TiMoPt3Co3 (P-4m2)

TiMoPt3Co3 was built from TiMoRu3Co3 (P-4m2; itself made from TaCo3 by substitution) by replacing Ru by Pt.

The geometry is from PBEsol (VASP, 450 eV cutoff) under symmetry constraints. Single-point runs followed with revTPSS (VASP). Values from the machine-learned potential MACE-MPA-0 follow a separate relaxation.

Computing times, on virtual CPUs of a shared server
Method | k-points | One run
PBEsol (VASP) | 10×10×5 | 4.3 min on 2 CPUs
revTPSS (VASP) | 10×10×5 | 14 min on 4 CPUs
MACE-MPA-0 | n/a | under 1 s on 1 CPU
One run is the wall time to compute the 8-atom cell from scratch, at fixed geometry with those k-points, plus any analysis of its bands, orbitals and charges, which differs between methods.

The density of states is a broadened average over interpolated bands, and can be 20% or more from the value at the Fermi level itself. Bulk TiMoPt3Co3 was computed with parallel spins. At its relaxed geometry under PBEsol, one antiparallel start ends within 15 meV per magnetic atom, so the true order is left open.

The crystal is tetragonal (P-4m2). Its primitive cell in extended XYZ format, in Å:
8
Lattice="3.7365 0 0 0 3.7365 0 0 0 7.5182" pbc="T T T"
Ti 0 0 0
Co 1.868 1.868 0
Co 1.868 0 1.912
Co 0 1.868 5.606
Mo 0 0 3.759
Pt 0 1.868 1.791
Pt 1.868 1.868 3.759
Pt 1.868 0 5.728

Property | Method and value
Formation energy (eV/atom) | PBEsol gives −0.348, MACE-MPA-0 gives −0.317
Spin moment per atom (μB) | PBEsol gives 0.15, revTPSS gives 0.19
Volume per atom (Å³) | PBEsol gives 13.12, MACE-MPA-0 gives 13.78
Bulk modulus (GPa) | MACE-MPA-0 gives 242
Density of states at E_F (states/eV per atom) | PBEsol gives 0.75, revTPSS gives 0.68

It has no band gap in PBEsol, and the states at the Fermi level are mainly Co d and Mo d.

At 0 K, MACE-MPA-0 finds no imaginary vibration in a supercell of 32 atoms.